Computed properties of YLuAgO2 (I4mm)

This crystal was built from Y2AuO2 (I4/mmm) by replacing Au by Ag, then replacing 50% of the Y by Lu in an ordered pattern.

How was it computed?
Our DFT code relaxed the cell in r2SCAN, with our DFT code's soft PAW datasets, plane waves to 500 eV, Gaussian smearing of 0.1 eV. A copy was also relaxed with PBEsol (our DFT code), the machine-learned potential MACE-MPA-0 and optPBE-vdW (VASP).

Computing times, on virtual CPUs of a shared AMD EPYC server
Method | k-points | One run
r2SCAN (our DFT code) | 11×11×11 | 70 s on 1 CPU
PBEsol (our DFT code) | 11×11×11 | 50 s on 1 CPU
optPBE-vdW (VASP) | 11×11×11 | not given
r2SCAN (our DFT code, second run) | 11×11×11 | 49 s on 1 CPU
HSE06 (our DFT code) | 9×9×9 | 46 s on 8 CPUs
MACE-MPA-0 | n/a | under 1 s on 1 CPU
One run is the wall time to compute the 5-atom cell from scratch, at fixed geometry with those k-points, plus any analysis of its bands, orbitals and charges, which differs between methods.

optPBE-vdW is a nonlocal van der Waals functional whose exchange was fitted to molecular dimers. The density of states is a broadened average over interpolated bands, and can be 20% or more from the value at the Fermi level itself.

What does the calculation predict?
Property | r2SCAN | PBEsol | MACE-MPA-0 | optPBE-vdW
Formation energy (eV/atom) | −2.638 | −2.468 | −2.515 | −2.617
Volume per atom (Å³) | 17.54 | 17.11 | 18.05 | 17.96
Bulk modulus (GPa) | n/a | 88 | 65 | n/a
Density of states at E_F (states/eV per atom) | 0.17 | 0.19 | n/a | 0.21
Shear modulus (GPa) | n/a | 38 | 33 | n/a
Debye temperature from elasticity (K) | n/a | 284 | 265 | n/a
Highest phonon at Γ (cm⁻¹) | 542 | 539 | 459 | n/a

It has no band gap in r2SCAN. It has none in HSE06 either.

What is known of its stability?
At 0 K, r2SCAN finds no imaginary vibration at the zone centre.

Where are the atoms?
{"space_group": "I4mm (No. 107)", "abc_angstrom": [3.863, 3.863, 11.756], "angles": [90, 90, 90], "sites": [["O", "4b", 0, 0.5, 0.2474], ["Lu", "2a", 0, 0, 0.6599], ["Y", "2a", 0, 0, 0.3417], ["Ag", "2a", 0, 0, 0.0037]]}